MoSiC2 (Pmn21)

This crystal was derived from WSiC2 (Pmn21; itself made from SiC by substitution) by replacing W by Mo.

Structure relaxed by r2SCAN in our DFT code. Also run on that structure: the hybrid HSE06 (our DFT code). Relaxed separately: PBEsol (our DFT code) and the machine-learned potential MACE-MPA-0.

Computing times, on virtual CPUs of a shared AMD EPYC server
Method | k-points | One run
r2SCAN (our DFT code) | 12×6×8 | 58 s on 1 CPU
PBEsol (our DFT code) | 12×6×8 | 53 s on 1 CPU
LAK (VASP) | 12×6×8 | not given
HSE06 (our DFT code) | 10×5×7 | 76 s on 4 CPUs
MACE-MPA-0 | n/a | under 1 s on 1 CPU
PBEsol+DMFT (w2dynamics) | 12×8×6 | not given
One run is the wall time to compute the 8-atom cell from scratch, at fixed geometry with those k-points, plus any analysis of its bands, orbitals and charges, which differs between methods. DMFT's k-points and times are for primitive cells, which can have fewer atoms, and one run covers its bands and all the iterations of its loop.

The formation energy's elemental references include diamond-cubic C. HSE06 tends to make a metal's bands too wide and its moments too large, so a GGA is often nearer to measurement. The density of states is a broadened average over interpolated bands, and can be 20% or more from the value at the Fermi level itself.

The crystal is orthorhombic (Pmn21). Its primitive cell in POSCAR format:
MoSiC2
1.0
3.0786 0 0
0 6.5842 0
0 0 4.5693
C Si Mo
4 2 2
Direct
0 0.8463 0.9817
0.5 0.1537 0.4817
0 0.3896 0.0093
0.5 0.6104 0.5093
0.5 0.3896 0.2436
0 0.6104 0.7436
0.5 0.8823 0.2653
0 0.1177 0.7653

Property | Method and value
Formation energy (eV/atom) | r2SCAN gives 0.260, PBEsol gives 0.319, MACE-MPA-0 gives 0.158
Volume per atom (Å³) | r2SCAN gives 11.58, PBEsol gives 11.43, MACE-MPA-0 gives 11.60
Density of states at E_F (states/eV per atom) | r2SCAN gives 0.60, HSE06 gives 0.48, PBEsol gives 0.57
Highest phonon at Γ (cm⁻¹) | PBEsol gives 758, MACE-MPA-0 gives 648

It has no band gap in r2SCAN, and the states at the Fermi level are mainly Mo d. It has none in HSE06 either. Dynamical mean-field theory (PBEsol+DMFT in w2dynamics; U = 3.2 eV and J = 0.53 eV on Mo d) describes the paramagnet at 600 K. Such results depend on U and J. The paramagnet is a Fermi liquid. It has a mass enhancement of 1.2 and no large unscreened d moment.

At 0 K, PBEsol finds it unstable against strain. In r2SCAN it is unstable against its elements.